Relaxed structures: C

Films of C with (110) faces were cut to different thicknesses. Hydrogen caps every broken bond. The in-plane lattice was held at the bulk's, and all atoms relaxed.

The (110) surface of C (Fd-3m), 3.8 Å film, hydrogen-capped, relaxed in PBEsol (VASP):
10
Lattice="2.5148 0 0 0 3.5565 0 0 0 17.3441" pbc="T T F"
H 1.257 1.188 6.516
H 0 3.258 6.516
C 1.257 1.796 7.438
C 0 2.649 7.438
C 0 0.005 8.672
C 1.257 0.884 8.672
C 1.257 1.796 9.906
C 0 2.649 9.906
H 1.257 1.188 10.828
H 0 3.258 10.828

The (110) surface of C (Fd-3m), 6.3 Å film, hydrogen-capped, relaxed in PBEsol (VASP):
14
Lattice="2.5148 0 0 0 3.5565 0 0 0 19.8592" pbc="T T F"
H 1.257 1.189 6.516
H 0 3.257 6.516
C 1.257 1.797 7.439
C 0 2.649 7.439
C 0 0.003 8.669
C 1.257 0.886 8.669
C 1.257 1.777 9.93
C 0 2.668 9.93
C 0 0.003 11.19
C 1.257 0.886 11.19
C 1.257 1.797 12.421
C 0 2.649 12.421
H 1.257 1.189 13.343
H 0 3.257 13.343

The (110) surface of C (Fd-3m), 7.5 Å film, hydrogen-capped, relaxed in PBEsol (VASP):
16
Lattice="2.5148 0 0 0 3.5565 0 0 0 21.1168" pbc="T T F"
H 1.257 1.189 6.516
H 0 3.257 6.516
C 1.257 1.797 7.439
C 0 2.649 7.439
C 0 0.003 8.669
C 1.257 0.886 8.669
C 1.257 1.778 9.93
C 0 2.668 9.93
C 1.257 0.89 11.187
C 0 3.556 11.187
C 1.257 1.781 12.447
C 0 2.665 12.447
C 0 0.019 13.678
C 1.257 0.871 13.678
H 1.257 1.479 14.601
H 0 2.967 14.601
